Relaxed structures: LiTcF6

One point defect at a time was put into LiTcF6: Tc-on-Li antisite; F vacancy; Li-on-Tc antisite. The perfect cell has 32 atoms. Its lattice was held, and the atoms relaxed.

LiTcF6 (Fm-3m), relaxed in r2SCAN+D3(BJ)-ATM:
{"group": "Fm-3m", "cell": {"a": 7.694}, "sites": [["F", "24e", 0, 0, 0.2569], ["Li", "4a", 0, 0, 0], ["Tc", "4b", 0, 0, 0.5]]}

A neutral Tc-on-Li antisite in LiTcF6 (Fm-3m), 32-atom cell, relaxed in r2SCAN:
{"group": "Pm-3m", "cell": {"a": 7.718}, "sites": [["F", "6e", 0, 0, 0.2495], ["F", "6f", 0.2568, 0.5, 0.5], ["F", "12h", 0, 0.2434, 0.5], ["Li", "3c", 0, 0.5, 0.5], ["Tc", "1a", 0, 0, 0], ["Tc", "1b", 0.5, 0.5, 0.5], ["Tc", "3d", 0, 0, 0.5]]}

A neutral Tc-on-Li antisite in LiTcF6 (Fm-3m), 32-atom cell, relaxed in PBEsol:
{"group": "Pm-3m", "cell": {"a": 7.755}, "sites": [["F", "6e", 0, 0, 0.2504], ["F", "6f", 0.2583, 0.5, 0.5], ["F", "12h", 0, 0.2425, 0.5], ["Li", "3c", 0, 0.5, 0.5], ["Tc", "1a", 0, 0, 0], ["Tc", "1b", 0.5, 0.5, 0.5], ["Tc", "3d", 0, 0, 0.5]]}

A neutral Tc-on-Li antisite in LiTcF6 (Fm-3m), 32-atom cell, relaxed in r2SCAN+D3(BJ)-ATM:
{"group": "Pm-3m", "cell": {"a": 7.694}, "sites": [["F", "6e", 0, 0, 0.2495], ["F", "6f", 0.2562, 0.5, 0.5], ["F", "12h", 0, 0.2441, 0.5], ["Li", "3c", 0, 0.5, 0.5], ["Tc", "1a", 0, 0, 0], ["Tc", "1b", 0.5, 0.5, 0.5], ["Tc", "3d", 0, 0, 0.5]]}

A neutral F vacancy in LiTcF6 (Fm-3m), 32-atom cell, relaxed in r2SCAN:
{"group": "P4mm", "cell": {"a": 7.718, "c": 7.718}, "sites": [["F", "1a", 0, 0, 0.2613], ["F", "1a", 0, 0, 0.7467], ["F", "1b", 0.5, 0.5, 0.736], ["F", "2c", 0, 0.5, 0.2459], ["F", "2c", 0, 0.5, 0.7609], ["F", "4e", 0, 0.2429, 0.5041], ["F", "4e", 0, 0.2577, 0.003], ["F", "4f", 0.2457, 0.5, 0.0088], ["F", "4f", 0.2575, 0.5, 0.4836], ["Li", "1a", 0, 0, 0.0038], ["Li", "1b", 0.5, 0.5, 0.9697], ["Li", "2c", 0, 0.5, 0.5032], ["Tc", "1a", 0, 0, 0.5041], ["Tc", "1b", 0.5, 0.5, 0.4937], ["Tc", "2c", 0, 0.5, 0.0039]]}

A neutral F vacancy in LiTcF6 (Fm-3m), 32-atom cell, relaxed in PBEsol:
{"group": "P4mm", "cell": {"a": 7.755, "c": 7.755}, "sites": [["F", "1a", 0, 0, 0.2621], ["F", "1a", 0, 0, 0.745], ["F", "1b", 0.5, 0.5, 0.7379], ["F", "2c", 0, 0.5, 0.2444], ["F", "2c", 0, 0.5, 0.7615], ["F", "4e", 0, 0.2417, 0.5037], ["F", "4e", 0, 0.2588, 0.0025], ["F", "4f", 0.2442, 0.5, 0.0077], ["F", "4f", 0.2587, 0.5, 0.4844], ["Li", "1a", 0, 0, 0.0035], ["Li", "1b", 0.5, 0.5, 0.9732], ["Li", "2c", 0, 0.5, 0.5026], ["Tc", "1a", 0, 0, 0.5036], ["Tc", "1b", 0.5, 0.5, 0.499], ["Tc", "2c", 0, 0.5, 0.0033]]}

A neutral F vacancy in LiTcF6 (Fm-3m), 32-atom cell, relaxed in r2SCAN+D3(BJ)-ATM:
{"group": "P4mm", "cell": {"a": 7.694, "c": 7.694}, "sites": [["F", "1a", 0, 0, 0.2608], ["F", "1a", 0, 0, 0.7475], ["F", "1b", 0.5, 0.5, 0.7358], ["F", "2c", 0, 0.5, 0.2466], ["F", "2c", 0, 0.5, 0.7604], ["F", "4e", 0, 0.2435, 0.5043], ["F", "4e", 0, 0.2571, 0.0031], ["F", "4f", 0.2464, 0.5, 0.0092], ["F", "4f", 0.2568, 0.5, 0.4828], ["Li", "1a", 0, 0, 0.004], ["Li", "1b", 0.5, 0.5, 0.9697], ["Li", "2c", 0, 0.5, 0.5034], ["Tc", "1a", 0, 0, 0.5043], ["Tc", "1b", 0.5, 0.5, 0.4928], ["Tc", "2c", 0, 0.5, 0.004]]}

A neutral Li-on-Tc antisite in LiTcF6 (Fm-3m), 32-atom cell, relaxed in r2SCAN:
{"group": "Pm-3m", "cell": {"a": 7.718}, "sites": [["F", "6e", 0, 0, 0.2581], ["F", "6f", 0.2353, 0.5, 0.5], ["F", "12h", 0, 0.2363, 0.5], ["Li", "1a", 0, 0, 0], ["Li", "1b", 0.5, 0.5, 0.5], ["Li", "3c", 0, 0.5, 0.5], ["Tc", "3d", 0, 0, 0.5]]}

A neutral Li-on-Tc antisite in LiTcF6 (Fm-3m), 32-atom cell, relaxed in PBEsol:
{"group": "Pm-3m", "cell": {"a": 7.755}, "sites": [["F", "6e", 0, 0, 0.2594], ["F", "6f", 0.2339, 0.5, 0.5], ["F", "12h", 0, 0.2353, 0.5], ["Li", "1a", 0, 0, 0], ["Li", "1b", 0.5, 0.5, 0.5], ["Li", "3c", 0, 0.5, 0.5], ["Tc", "3d", 0, 0, 0.5]]}

A neutral Li-on-Tc antisite in LiTcF6 (Fm-3m), 32-atom cell, relaxed in r2SCAN+D3(BJ)-ATM:
{"group": "Pm-3m", "cell": {"a": 7.694}, "sites": [["F", "6e", 0, 0, 0.2574], ["F", "6f", 0.2361, 0.5, 0.5], ["F", "12h", 0, 0.237, 0.5], ["Li", "1a", 0, 0, 0], ["Li", "1b", 0.5, 0.5, 0.5], ["Li", "3c", 0, 0.5, 0.5], ["Tc", "3d", 0, 0, 0.5]]}
